Trigonal Cd6SSeTe4 from first principles

Cd6SSeTe4 was built from Ge6SSeTe4 (P-3m1; itself made from Ge3SeTe2 by substitution) by replacing Ge by Cd.

Method
r2SCAN: meta-GGA DFT (VASP), gave the structure
PBEsol: plane-wave DFT (VASP), relaxed for itself
MACE-MPA-0: machine-learned potential, relaxed for itself

Computing times, on virtual CPUs of a shared AMD EPYC server
Method | k-points | One run
r2SCAN (VASP) | 8×8×2 | not given
r2SCAN (GPAW) | 8×8×2 | 14 min on 8 CPUs
PBEsol (VASP) | 8×8×2 | not given
HSE06 (VASP) | 4×4×1 | not given
MACE-MPA-0 | n/a | under 1 s on 1 CPU
One run is the wall time to compute the 12-atom cell from scratch, at fixed geometry with those k-points, plus any analysis of its bands, orbitals and charges, which differs between methods.

A machine-learned potential finds that this structure, once disturbed, distorts and gains at least 68 meV per atom. The formation energy's elemental references include the S8 molecule. The density of states is a broadened average over interpolated bands, and can be 20% or more from the value at the Fermi level itself.

Structure
The crystal is trigonal (P-3m1). Its primitive cell in POSCAR format:
Cd6SSeTe4
1.0
4.1763 0 0
-2.0882 3.6168 0
0 0 20.6437
S Cd Se Te
1 6 1 4
Direct
0 0 0
0 0 0.2471
0.3333 0.6667 0.0714
0.6667 0.3333 0.423
0 0 0.7529
0.3333 0.6667 0.577
0.6667 0.3333 0.9286
0 0 0.5
0.3333 0.6667 0.3346
0.6667 0.3333 0.1596
0.3333 0.6667 0.8404
0.6667 0.3333 0.6654

Stability
At 0 K, MACE-MPA-0 finds it unstable, with imaginary vibration at the zone centre (down to 69i cm⁻¹).

Properties
Formation energy (eV/atom): r2SCAN gives −0.455, PBEsol gives −0.313, MACE-MPA-0 gives −0.351
Volume per atom (Å³): r2SCAN gives 25.99, PBEsol gives 25.03, MACE-MPA-0 gives 26.69
Bulk modulus (GPa): MACE-MPA-0 gives 45
Density of states within 0.4 eV of E_F (states/eV per atom): r2SCAN gives 0.28, PBEsol gives 0.31

It has no band gap in r2SCAN, and the states at the Fermi level are mainly Te p. VdW-DF2 in the program VASP disagrees on the volume per atom, giving 29.65 Å³.